Y2NiZnAs2O2 (P-4m2)

Y2NiZnAs2O2 was modelled from Y2CuZnAs2O2 (P-4m2) by replacing Cu by Ni.

r2SCAN: meta-GGA DFT (our DFT code), gave the structure
HSE06: hybrid DFT (our DFT code), at the r2SCAN geometry
PBEsol: plane-wave DFT (our DFT code), relaxed for itself

Computing times, on virtual CPUs of a shared AMD EPYC server
Method | k-points | One run
r2SCAN (our DFT code) | 10×10×4 | 1.7 min on 1 CPU
r2SCAN (VASP) | 10×10×4 | not given
PBEsol (our DFT code) | 10×10×4 | 55 s on 1 CPU
r2SCAN (our DFT code, second run) | 10×10×4 | 4.2 min on 1 CPU
HSE06 (our DFT code) | 10×10×4 | 78 s on 8 CPUs
PBEsol+DMFT (w2dynamics) | 10×10×4 | not given
One run is the wall time to compute the 8-atom cell from scratch, at fixed geometry with those k-points, plus any analysis of its bands, orbitals and charges, which differs between methods. DMFT's k-points and times are for primitive cells, which can have fewer atoms, and one run covers its bands and all the iterations of its loop.

The properties listed below are for a state with no moment on Ni. HSE06 tends to make a metal's bands too wide and its moments too large, so a GGA is often nearer to measurement. The density of states is a broadened average over interpolated bands, and can be 20% or more from the value at the Fermi level itself.

Method | Formation energy (eV/atom) | Volume per atom (Å³) | Density of states at E_F (states/eV per atom)
r2SCAN | −1.979 | 16.38 | 0.50
HSE06 | n/a | n/a | 0.33
PBEsol | −1.833 | 15.89 | 0.50

It has no band gap in r2SCAN, and the states at the Fermi level are mainly Ni d and As p. It has none in HSE06 either. The machine-learned potential MACE-MPA-0 has no result, as it relaxes the crystal to another structure. Dynamical mean-field theory (PBEsol+DMFT in w2dynamics; U = 8.9 eV and J = 0.93 eV on Ni d; a static U of 2 eV on As p and 8 eV on O p) describes the paramagnet at 600 K. Such results depend on U and J, and some true Mott insulators stay metals. The paramagnet is a Fermi liquid. It has a mass enhancement of 1.5 and no large unscreened d moment.

data_Y2NiZnAs2O2
_symmetry_space_group_name_H-M 'P-4m2'
_symmetry_Int_Tables_number 115
_cell_length_a 3.862
_cell_length_b 3.862
_cell_length_c 8.787
_cell_angle_alpha 90
_cell_angle_beta 90
_cell_angle_gamma 90
loop_
_atom_site_label
_atom_site_fract_x
_atom_site_fract_y
_atom_site_fract_z
O1 0.5 0.5 0.5
O2 0 0 0.5
Ni1 0 0 0
Zn1 0.5 0.5 0
As1 0.5 0 0.172
Y1 0 0.5 0.3732